Relaxed structures: MgSn5

Films of MgSn5 with (10-10) faces were cut to different thicknesses. Each has the bulk's composition, and bare surfaces. Indices refer to the conventional cell of the ordered crystal (P-62m). On the hexagonal axes of the simpler crystal in which Mg and Sn aren't told apart, (10-10) is of the type {11-20}. The in-plane lattice was held at the bulk's, and all atoms relaxed.

MgSn5 (P-62m), relaxed in PBEsol:
{"group": "P-62m", "cell": {"a": 5.685, "c": 5.429}, "sites": [["Mg", "1a", 0, 0, 0], ["Sn", "2c", "1/3", "2/3", 0], ["Sn", "3g", 0, 0.3263, 0.5]]}

The (10-10) surface of MgSn5 (P-62m), 4.9 Å film, relaxed in PBEsol:
6
Lattice="5.4289 0 0 0 5.6849 0 0 0 16.2828" pbc="T T F"
Sn 0 0.198 6.642
Sn 2.714 1.701 6.633
Mg 0 2.967 8.141
Sn 2.714 4.603 8.141
Sn 0 0.198 9.64
Sn 2.714 1.701 9.649

The (10-10) surface of MgSn5 (P-62m), 4.9 Å film, relaxed in r2SCAN:
6
Lattice="5.4865 0 0 0 5.7166 0 0 0 16.2828" pbc="T T F"
Sn 0 0.221 6.643
Sn 2.743 1.686 6.63
Mg 0 3.01 8.141
Sn 2.743 4.61 8.141
Sn 0 0.221 9.64
Sn 2.743 1.686 9.653

The (10-10) surface of MgSn5 (P-62m), 9.8 Å film, relaxed in PBEsol:
12
Lattice="5.4289 0 0 0 5.6849 0 0 0 21.207" pbc="T T F"
Sn 2.714 1.754 6.799
Sn 0 0.126 6.915
Sn 2.714 4.571 7.995
Mg 0 2.915 8.123
Sn 0 5.681 9.946
Sn 2.714 2.007 9.991
Sn 2.714 4.85 11.216
Sn 0 2.838 11.261
Mg 0 0.073 13.084
Sn 2.714 1.728 13.212
Sn 0 2.969 14.292
Sn 2.714 4.597 14.408

The (10-10) surface of MgSn5 (P-62m), 9.8 Å film, relaxed in r2SCAN:
12
Lattice="5.4865 0 0 0 5.7166 0 0 0 21.207" pbc="T T F"
Sn 2.743 1.77 6.847
Sn 0 0.118 6.987
Sn 2.743 4.576 7.942
Mg 0 2.937 8.082
Sn 2.743 2.107 10.047
Sn 0 5.643 9.996
Sn 0 2.784 11.211
Sn 2.743 4.965 11.16
Mg 0 0.079 13.125
Sn 2.743 1.717 13.265
Sn 0 2.976 14.22
Sn 2.743 4.628 14.36

The (10-10) surface of MgSn5 (P-62m), 14.8 Å film, relaxed in PBEsol:
18
Lattice="5.4289 0 0 0 5.6849 0 0 0 26.1312" pbc="T T F"
Sn 0 0.205 6.722
Sn 2.714 1.85 6.653
Sn 2.714 4.67 7.979
Mg 0 2.926 8.142
Sn 0 0.004 9.792
Sn 2.714 1.878 9.767
Sn 2.714 4.713 11.303
Sn 0 2.804 11.365
Sn 2.714 1.732 13.066
Mg 0 5.644 13.066
Sn 0 2.804 14.766
Sn 2.714 4.713 14.828
Sn 0 0.004 16.339
Sn 2.714 1.878 16.365
Mg 0 2.926 17.989
Sn 2.714 4.67 18.152
Sn 0 0.205 19.409
Sn 2.714 1.85 19.478

The (10-10) surface of MgSn5 (P-62m), 14.8 Å film, relaxed in r2SCAN:
18
Lattice="5.4865 0 0 0 5.7166 0 0 0 26.1312" pbc="T T F"
Sn 0 0.189 6.674
Sn 2.743 2.004 6.705
Sn 2.743 4.843 7.793
Mg 0 2.88 8.092
Sn 0 5.57 9.697
Sn 2.743 2.098 9.773
Sn 2.743 4.934 10.922
Sn 0 2.673 11.233
Sn 2.743 1.351 13.066
Mg 0 5.434 13.066
Sn 0 2.673 14.898
Sn 2.743 4.934 15.209
Sn 2.743 2.098 16.359
Sn 0 5.57 16.434
Mg 0 2.88 18.039
Sn 2.743 4.843 18.339
Sn 2.743 2.004 19.426
Sn 0 0.189 19.457

The (10-10) surface of MgSn5 (P-62m), 19.7 Å film, relaxed in PBEsol:
24
Lattice="5.4289 0 0 0 5.6849 0 0 0 31.0553" pbc="T T F"
Sn 0 0.171 6.757
Sn 2.714 1.844 6.812
Sn 2.714 4.672 7.986
Mg 0 2.928 8.166
Sn 0 0.021 9.838
Sn 2.714 2.018 9.906
Sn 2.714 4.846 11.192
Sn 0 2.782 11.438
Mg 0 5.583 13.03
Sn 2.714 1.893 13.268
Sn 2.714 4.738 14.506
Sn 0 2.613 14.796
Sn 0 5.456 16.259
Sn 2.714 1.896 16.55
Sn 2.714 4.735 17.787
Mg 0 2.741 18.025
Sn 0 5.624 19.618
Sn 2.714 2.004 19.863
Sn 2.714 4.861 21.149
Sn 0 2.863 21.217
Mg 0 0.086 22.89
Sn 2.714 1.83 23.069
Sn 2.714 4.686 24.244
Sn 0 3.013 24.299
